Relaxed structures: HfZrO4

Films of HfZrO4 with (010) faces were cut to different thicknesses. Each has the bulk's composition, and bare surfaces. Indices refer to the conventional cell of the ordered crystal (P21/m). On the tetragonal axes of the simpler crystal in which Zr and Hf aren't told apart, (010) is of the type {100}. The in-plane lattice was held at the bulk's, and all atoms relaxed.

HfZrO4 (P21/m), relaxed in PBEsol (VASP):
{"group": "P2_1/m", "cell": {"a": 6.267, "b": 3.571, "c": 6.269, "beta": 110.6}, "sites": [["Hf", "2e", 0.2496, 0.75, 0.5009], ["O", "2e", 0.1024, 0.75, 0.1507], ["O", "2e", 0.1474, 0.25, 0.5977], ["O", "2e", 0.3499, 0.75, 0.8953], ["O", "2e", 0.4, 0.25, 0.3531], ["Zr", "2e", 0.2499, 0.25, 0.0011]]}

The (010) surface of HfZrO4 (P21/m), 3.6 Å film, relaxed in PBEsol (VASP):
12
Lattice="6.2686 -0.0005 0 -2.2048 5.8669 0 0 0 14.7853" pbc="T T F"
O 2.597 3.593 6.432
O 0.364 5.207 6.432
O 0.594 0.707 6.47
O 4.572 2.226 6.47
Hf 2.583 1.466 6.934
Zr -1.654 4.4 6.886
Zr -0.551 1.467 7.899
Hf 1.481 4.4 7.851
O -0.508 3.641 8.315
O 3.47 5.159 8.315
O 3.699 0.659 8.353
O 1.467 2.274 8.353

The (010) surface of HfZrO4 (P21/m), 5.4 Å film, relaxed in PBEsol (VASP):
18
Lattice="6.2686 -0.0005 0 -2.2048 5.8669 0 0 0 16.5705" pbc="T T F"
O 2.774 3.472 5.978
O 0.517 5.184 6.51
O 4.711 2.158 6.559
Zr 4.503 4.278 6.622
O 0.662 0.634 6.69
Hf 2.639 1.505 6.661
O 3.662 0.792 8.285
Zr -0.486 1.46 8.285
O 1.714 2.438 8.285
O -0.619 3.661 8.285
Hf 1.263 4.564 8.285
O 3.371 4.86 8.285
O 0.662 0.634 9.881
Hf 2.639 1.505 9.909
Zr 4.503 4.278 9.948
O 4.711 2.158 10.012
O 0.517 5.184 10.06
O 2.774 3.472 10.593

The (010) surface of HfZrO4 (P21/m), 7.1 Å film, relaxed in PBEsol (VASP):
24
Lattice="6.2686 -0.0005 0 -2.2048 5.8669 0 0 0 18.3558" pbc="T T F"
O 0.215 0.959 6.348
O 4.191 2.483 6.404
O 2.221 3.863 6.352
O -0.004 5.469 6.408
Zr 4.182 4.698 6.74
Hf 2.159 1.759 6.782
Zr 5.331 1.735 7.868
Hf 1.092 4.667 7.866
O 3.015 5.493 8.146
O 0.997 2.578 8.169
O 3.184 1.035 8.345
O -1.03 3.985 8.305
O 0.88 4.831 10.011
O 5.094 1.882 10.051
O 1.049 0.374 10.21
O 3.067 3.289 10.187
Hf 2.972 1.2 10.49
Zr -1.267 4.131 10.488
Zr -0.118 1.168 11.615
Hf 1.905 4.107 11.573
O 4.068 0.398 11.948
O 1.843 2.003 12.003
O -0.127 3.384 11.952
O 3.849 4.907 12.008
